Relaxed structures: Pb3Mg3SSe5

Shear strain was applied to Pb3Mg3SSe5 between [0001] and [1-100]. The strain is the decrease of the right angle between them, in hundredths of a radian. Indices refer to the conventional cell of the ordered crystal (P3m1). Only the atoms relaxed in the strained cells.

Pb3Mg3SSe5 (P3m1), relaxed in vdW-DF2 (VASP):
{"group": "P3m1", "cell": {"a": 4.191, "c": 21.11}, "sites": [["Mg", "1a", 0, 0, 0.3414], ["Mg", "1a", 0, 0, 0.8164], ["Mg", "1c", "2/3", "1/3", 0.6658], ["Pb", "1b", "1/3", "2/3", 0.5108], ["Pb", "1b", "1/3", "2/3", 0.985], ["Pb", "1c", "2/3", "1/3", 0.1732], ["S", "1a", 0, 0, 0.6041], ["Se", "1a", 0, 0, 0.081], ["Se", "1b", "1/3", "2/3", 0.273], ["Se", "1b", "1/3", "2/3", 0.744], ["Se", "1c", "2/3", "1/3", 0.4157], ["Se", "1c", "2/3", "1/3", 0.8896]]}

Pb3Mg3SSe5 (P3m1), +1.5% shear strain between [0001] and [1-100], relaxed in HSE06 (VASP):
{"group": "Cm", "cell": {"a": 7.04, "b": 4.064, "c": 20.356, "beta": 90.86}, "sites": [["Mg", "2a", 0.1669, 0.5, 0.6671], ["Mg", "2a", 0.332, 0, 0.8178], ["Mg", "2a", 0.3344, 0, 0.3418], ["Pb", "2a", 0.0012, 0, 0.5109], ["Pb", "2a", 0.1673, 0.5, 0.1733], ["Pb", "2a", 0.4992, 0.5, 0.9862], ["S", "2a", 0.3345, 0, 0.6017], ["Se", "2a", 0.0019, 0, 0.2704], ["Se", "2a", 0.1642, 0.5, 0.8911], ["Se", "2a", 0.1661, 0.5, 0.4156], ["Se", "2a", 0.333, 0, 0.0806], ["Se", "2a", 0.4992, 0.5, 0.7436]]}

Pb3Mg3SSe5 (P3m1), +1.5% shear strain between [0001] and [1-100], relaxed in PBEsol (VASP):
{"group": "Cm", "cell": {"a": 7.0, "b": 4.041, "c": 20.219, "beta": 90.86}, "sites": [["Mg", "2a", 0.167, 0.5, 0.6666], ["Mg", "2a", 0.332, 0, 0.8182], ["Mg", "2a", 0.3343, 0, 0.3418], ["Pb", "2a", 0.001, 0, 0.511], ["Pb", "2a", 0.1673, 0.5, 0.1732], ["Pb", "2a", 0.4992, 0.5, 0.9866], ["S", "2a", 0.3345, 0, 0.6013], ["Se", "2a", 0.0018, 0, 0.27], ["Se", "2a", 0.1643, 0.5, 0.8915], ["Se", "2a", 0.1662, 0.5, 0.4156], ["Se", "2a", 0.3331, 0, 0.0806], ["Se", "2a", 0.4993, 0.5, 0.7434]]}

Pb3Mg3SSe5 (P3m1), +1.5% shear strain between [0001] and [1-100], relaxed in r2SCAN (VASP):
{"group": "Cm", "cell": {"a": 7.04, "b": 4.065, "c": 20.449, "beta": 90.86}, "sites": [["Mg", "2a", 0.1669, 0.5, 0.6671], ["Mg", "2a", 0.332, 0, 0.8178], ["Mg", "2a", 0.3344, 0, 0.3418], ["Pb", "2a", 0.0012, 0, 0.5108], ["Pb", "2a", 0.1673, 0.5, 0.1733], ["Pb", "2a", 0.4992, 0.5, 0.9862], ["S", "2a", 0.3344, 0, 0.6019], ["Se", "2a", 0.0018, 0, 0.2706], ["Se", "2a", 0.1643, 0.5, 0.8909], ["Se", "2a", 0.1662, 0.5, 0.4154], ["Se", "2a", 0.333, 0, 0.0806], ["Se", "2a", 0.4992, 0.5, 0.7436]]}

Pb3Mg3SSe5 (P3m1), +1.5% shear strain between [0001] and [1-100], relaxed in vdW-DF2 (VASP):
{"group": "Cm", "cell": {"a": 7.259, "b": 4.191, "c": 21.12, "beta": 90.86}, "sites": [["Mg", "2a", 0.1687, 0.5, 0.6651], ["Mg", "2a", 0.3326, 0, 0.8157], ["Mg", "2a", 0.3359, 0, 0.3406], ["Pb", "2a", 0.0026, 0, 0.5103], ["Pb", "2a", 0.1679, 0.5, 0.1727], ["Pb", "2a", 0.4995, 0.5, 0.9846], ["S", "2a", 0.3336, 0, 0.6046], ["Se", "2a", 0.0019, 0, 0.2735], ["Se", "2a", 0.163, 0.5, 0.8903], ["Se", "2a", 0.1649, 0.5, 0.4163], ["Se", "2a", 0.3326, 0, 0.0815], ["Se", "2a", 0.4968, 0.5, 0.7448]]}

Pb3Mg3SSe5 (P3m1), +3% shear strain between [0001] and [1-100], relaxed in HSE06 (VASP):
{"group": "Cm", "cell": {"a": 7.04, "b": 4.064, "c": 20.358, "beta": 91.72}, "sites": [["Mg", "2a", 0.1672, 0.5, 0.667], ["Mg", "2a", 0.3305, 0, 0.8178], ["Mg", "2a", 0.3356, 0, 0.3417], ["Pb", "2a", 0.0026, 0, 0.5108], ["Pb", "2a", 0.168, 0.5, 0.1733], ["Pb", "2a", 0.4984, 0.5, 0.9862], ["S", "2a", 0.3357, 0, 0.6017], ["Se", "2a", 0.0038, 0, 0.2703], ["Se", "2a", 0.1615, 0.5, 0.8912], ["Se", "2a", 0.1657, 0.5, 0.4156], ["Se", "2a", 0.3327, 0, 0.0806], ["Se", "2a", 0.4983, 0.5, 0.7437]]}

Pb3Mg3SSe5 (P3m1), +3% shear strain between [0001] and [1-100], relaxed in PBEsol (VASP):
{"group": "Cm", "cell": {"a": 7.0, "b": 4.041, "c": 20.22, "beta": 91.72}, "sites": [["Mg", "2a", 0.1673, 0.5, 0.6666], ["Mg", "2a", 0.3305, 0, 0.8182], ["Mg", "2a", 0.3353, 0, 0.3418], ["Pb", "2a", 0.0021, 0, 0.511], ["Pb", "2a", 0.168, 0.5, 0.1732], ["Pb", "2a", 0.4982, 0.5, 0.9866], ["S", "2a", 0.3358, 0, 0.6013], ["Se", "2a", 0.0036, 0, 0.27], ["Se", "2a", 0.1619, 0.5, 0.8916], ["Se", "2a", 0.1658, 0.5, 0.4157], ["Se", "2a", 0.3328, 0, 0.0806], ["Se", "2a", 0.4986, 0.5, 0.7435]]}

Pb3Mg3SSe5 (P3m1), +3% shear strain between [0001] and [1-100], relaxed in r2SCAN (VASP):
{"group": "Cm", "cell": {"a": 7.041, "b": 4.065, "c": 20.45, "beta": 91.72}, "sites": [["Mg", "2a", 0.1673, 0.5, 0.6671], ["Mg", "2a", 0.3305, 0, 0.8178], ["Mg", "2a", 0.3355, 0, 0.3417], ["Pb", "2a", 0.0025, 0, 0.5108], ["Pb", "2a", 0.168, 0.5, 0.1733], ["Pb", "2a", 0.4984, 0.5, 0.9862], ["S", "2a", 0.3356, 0, 0.6019], ["Se", "2a", 0.0036, 0, 0.2706], ["Se", "2a", 0.1617, 0.5, 0.8909], ["Se", "2a", 0.1657, 0.5, 0.4155], ["Se", "2a", 0.3327, 0, 0.0806], ["Se", "2a", 0.4984, 0.5, 0.7436]]}

Pb3Mg3SSe5 (P3m1), +3% shear strain between [0001] and [1-100], relaxed in vdW-DF2 (VASP):
{"group": "Cm", "cell": {"a": 7.26, "b": 4.191, "c": 21.122, "beta": 91.72}, "sites": [["Mg", "2a", 0.1729, 0.5, 0.664], ["Mg", "2a", 0.3312, 0, 0.8148], ["Mg", "2a", 0.34, 0, 0.3395], ["Pb", "2a", 0.0067, 0, 0.5097], ["Pb", "2a", 0.1697, 0.5, 0.172], ["Pb", "2a", 0.4986, 0.5, 0.9841], ["S", "2a", 0.334, 0, 0.6054], ["Se", "2a", 0.0043, 0, 0.274], ["Se", "2a", 0.1582, 0.5, 0.8913], ["Se", "2a", 0.163, 0.5, 0.4171], ["Se", "2a", 0.3315, 0, 0.0821], ["Se", "2a", 0.49, 0.5, 0.746]]}

Pb3Mg3SSe5 (P3m1), +4.5% shear strain between [0001] and [1-100], relaxed in HSE06 (VASP):
{"group": "Cm", "cell": {"a": 7.041, "b": 4.064, "c": 20.361, "beta": 92.58}, "sites": [["Mg", "2a", 0.1676, 0.5, 0.6669], ["Mg", "2a", 0.329, 0, 0.8177], ["Mg", "2a", 0.3368, 0, 0.3416], ["Pb", "2a", 0.0041, 0, 0.5107], ["Pb", "2a", 0.1687, 0.5, 0.1732], ["Pb", "2a", 0.4975, 0.5, 0.9861], ["S", "2a", 0.337, 0, 0.6017], ["Se", "2a", 0.0057, 0, 0.2703], ["Se", "2a", 0.1587, 0.5, 0.8914], ["Se", "2a", 0.1651, 0.5, 0.4157], ["Se", "2a", 0.3323, 0, 0.0807], ["Se", "2a", 0.4972, 0.5, 0.7438]]}

Pb3Mg3SSe5 (P3m1), +4.5% shear strain between [0001] and [1-100], relaxed in PBEsol (VASP):
{"group": "Cm", "cell": {"a": 7.001, "b": 4.041, "c": 20.223, "beta": 92.58}, "sites": [["Mg", "2a", 0.1677, 0.5, 0.6665], ["Mg", "2a", 0.329, 0, 0.8182], ["Mg", "2a", 0.3364, 0, 0.3417], ["Pb", "2a", 0.0033, 0, 0.5109], ["Pb", "2a", 0.1687, 0.5, 0.1731], ["Pb", "2a", 0.4973, 0.5, 0.9866], ["S", "2a", 0.3371, 0, 0.6013], ["Se", "2a", 0.0055, 0, 0.2699], ["Se", "2a", 0.1593, 0.5, 0.8917], ["Se", "2a", 0.1655, 0.5, 0.4157], ["Se", "2a", 0.3325, 0, 0.0806], ["Se", "2a", 0.4978, 0.5, 0.7435]]}

Pb3Mg3SSe5 (P3m1), +4.5% shear strain between [0001] and [1-100], relaxed in r2SCAN (VASP):
{"group": "Cm", "cell": {"a": 7.042, "b": 4.065, "c": 20.453, "beta": 92.58}, "sites": [["Mg", "2a", 0.1678, 0.5, 0.667], ["Mg", "2a", 0.329, 0, 0.8178], ["Mg", "2a", 0.3366, 0, 0.3416], ["Pb", "2a", 0.0039, 0, 0.5107], ["Pb", "2a", 0.1687, 0.5, 0.1732], ["Pb", "2a", 0.4975, 0.5, 0.9862], ["S", "2a", 0.3369, 0, 0.6019], ["Se", "2a", 0.0054, 0, 0.2705], ["Se", "2a", 0.1591, 0.5, 0.8911], ["Se", "2a", 0.1653, 0.5, 0.4156], ["Se", "2a", 0.3323, 0, 0.0807], ["Se", "2a", 0.4975, 0.5, 0.7437]]}
